Relaxed structures: NbVF6

In NbVF6, one Nb atom in 4 was replaced by Zr, Mo or Hf. All runs used one cell of 32 atoms, in which the atoms and the lattice relaxed.

NbVF6 (Fm-3m), spin-polarized, not the ground state, relaxed in r2SCAN+rVV10 (our DFT code):
{"group": "Fm-3m", "cell": {"a": 8.021}, "sites": [["F", "24e", 0, 0, 0.247], ["Nb", "4a", 0, 0, 0], ["V", "4b", 0, 0, 0.5]]}

NbVF6 (Fm-3m), spin-polarized, not the ground state, relaxed in LDA (SIESTA):
{"group": "Fm-3m", "cell": {"a": 7.856}, "sites": [["F", "24e", 0, 0, 0.2519], ["Nb", "4a", 0, 0, 0], ["V", "4b", 0, 0, 0.5]]}

Zr substituting for Nb in NbVF6 (Fm-3m), 1 in 4, spin-polarized, not the ground state, relaxed in r2SCAN (our DFT code):
{"group": "Pm-3m", "cell": {"a": 8.07}, "sites": [["F", "6e", 0, 0, 0.2488], ["F", "6f", 0.2481, 0.5, 0.5], ["F", "12h", 0, 0.2543, 0.5], ["Nb", "3c", 0, 0.5, 0.5], ["V", "1b", 0.5, 0.5, 0.5], ["V", "3d", 0, 0, 0.5], ["Zr", "1a", 0, 0, 0]]}

Zr substituting for Nb in NbVF6 (Fm-3m), 1 in 4, spin-polarized, not the ground state, relaxed in PBEsol (our DFT code):
{"group": "Pm-3m", "cell": {"a": 7.996}, "sites": [["F", "6e", 0, 0, 0.2507], ["F", "6f", 0.2491, 0.5, 0.5], ["F", "12h", 0, 0.2509, 0.5], ["Nb", "3c", 0, 0.5, 0.5], ["V", "1b", 0.5, 0.5, 0.5], ["V", "3d", 0, 0, 0.5], ["Zr", "1a", 0, 0, 0]]}

Zr substituting for Nb in NbVF6 (Fm-3m), 1 in 4, spin-polarized, not the ground state, relaxed in r2SCAN+rVV10 (our DFT code):
{"group": "Pm-3m", "cell": {"a": 8.048}, "sites": [["F", "6e", 0, 0, 0.2491], ["F", "6f", 0.2485, 0.5, 0.5], ["F", "12h", 0, 0.2538, 0.5], ["Nb", "3c", 0, 0.5, 0.5], ["V", "1b", 0.5, 0.5, 0.5], ["V", "3d", 0, 0, 0.5], ["Zr", "1a", 0, 0, 0]]}

Zr substituting for Nb in NbVF6 (Fm-3m), 1 in 4, spin-polarized, not the ground state, relaxed in LDA (SIESTA):
{"group": "Pm-3m", "cell": {"a": 7.884}, "sites": [["F", "6e", 0, 0, 0.2528], ["F", "6f", 0.2515, 0.5, 0.5], ["F", "12h", 0, 0.2482, 0.5], ["Nb", "3c", 0, 0.5, 0.5], ["V", "1b", 0.5, 0.5, 0.5], ["V", "3d", 0, 0, 0.5], ["Zr", "1a", 0, 0, 0]]}

Mo substituting for Nb in NbVF6 (Fm-3m), 1 in 4, spin-polarized, not the ground state, relaxed in r2SCAN (our DFT code):
{"group": "Pm-3m", "cell": {"a": 8.013}, "sites": [["F", "6e", 0, 0, 0.2536], ["F", "6f", 0.2504, 0.5, 0.5], ["F", "12h", 0, 0.2521, 0.5], ["Mo", "1a", 0, 0, 0], ["Nb", "3c", 0, 0.5, 0.5], ["V", "1b", 0.5, 0.5, 0.5], ["V", "3d", 0, 0, 0.5]]}

Mo substituting for Nb in NbVF6 (Fm-3m), 1 in 4, spin-polarized, not the ground state, relaxed in r2SCAN+rVV10 (our DFT code):
{"group": "Pm-3m", "cell": {"a": 7.992}, "sites": [["F", "6e", 0, 0, 0.2537], ["F", "6f", 0.2507, 0.5, 0.5], ["F", "12h", 0, 0.2516, 0.5], ["Mo", "1a", 0, 0, 0], ["Nb", "3c", 0, 0.5, 0.5], ["V", "1b", 0.5, 0.5, 0.5], ["V", "3d", 0, 0, 0.5]]}

Mo substituting for Nb in NbVF6 (Fm-3m), 1 in 4, spin-polarized, not the ground state, relaxed in LDA (SIESTA) (doubtful):
{"group": "Pm-3m", "cell": {"a": 7.839}, "sites": [["F", "6e", 0, 0, 0.255], ["F", "6f", 0.2523, 0.5, 0.5], ["F", "12h", 0, 0.2488, 0.5], ["Mo", "1a", 0, 0, 0], ["Nb", "3c", 0, 0.5, 0.5], ["V", "1b", 0.5, 0.5, 0.5], ["V", "3d", 0, 0, 0.5]]}

Hf substituting for Nb in NbVF6 (Fm-3m), 1 in 4, spin-polarized, not the ground state, relaxed in r2SCAN (our DFT code):
{"group": "Pm-3m", "cell": {"a": 8.065}, "sites": [["F", "6e", 0, 0, 0.2472], ["F", "6f", 0.2482, 0.5, 0.5], ["F", "12h", 0, 0.2542, 0.5], ["Hf", "1a", 0, 0, 0], ["Nb", "3c", 0, 0.5, 0.5], ["V", "1b", 0.5, 0.5, 0.5], ["V", "3d", 0, 0, 0.5]]}

Hf substituting for Nb in NbVF6 (Fm-3m), 1 in 4, spin-polarized, not the ground state, relaxed in PBEsol (our DFT code):
{"group": "Pm-3m", "cell": {"a": 7.994}, "sites": [["F", "6e", 0, 0, 0.249], ["F", "6f", 0.2492, 0.5, 0.5], ["F", "12h", 0, 0.2508, 0.5], ["Hf", "1a", 0, 0, 0], ["Nb", "3c", 0, 0.5, 0.5], ["V", "1b", 0.5, 0.5, 0.5], ["V", "3d", 0, 0, 0.5]]}

Hf substituting for Nb in NbVF6 (Fm-3m), 1 in 4, spin-polarized, not the ground state, relaxed in r2SCAN+rVV10 (our DFT code):
{"group": "Pm-3m", "cell": {"a": 8.043}, "sites": [["F", "6e", 0, 0, 0.2475], ["F", "6f", 0.2486, 0.5, 0.5], ["F", "12h", 0, 0.2537, 0.5], ["Hf", "1a", 0, 0, 0], ["Nb", "3c", 0, 0.5, 0.5], ["V", "1b", 0.5, 0.5, 0.5], ["V", "3d", 0, 0, 0.5]]}

Hf substituting for Nb in NbVF6 (Fm-3m), 1 in 4, spin-polarized, not the ground state, relaxed in LDA (SIESTA):
{"group": "Pm-3m", "cell": {"a": 7.877}, "sites": [["F", "6e", 0, 0, 0.2499], ["F", "6f", 0.2516, 0.5, 0.5], ["F", "12h", 0, 0.2481, 0.5], ["Hf", "1a", 0, 0, 0], ["Nb", "3c", 0, 0.5, 0.5], ["V", "1b", 0.5, 0.5, 0.5], ["V", "3d", 0, 0, 0.5]]}
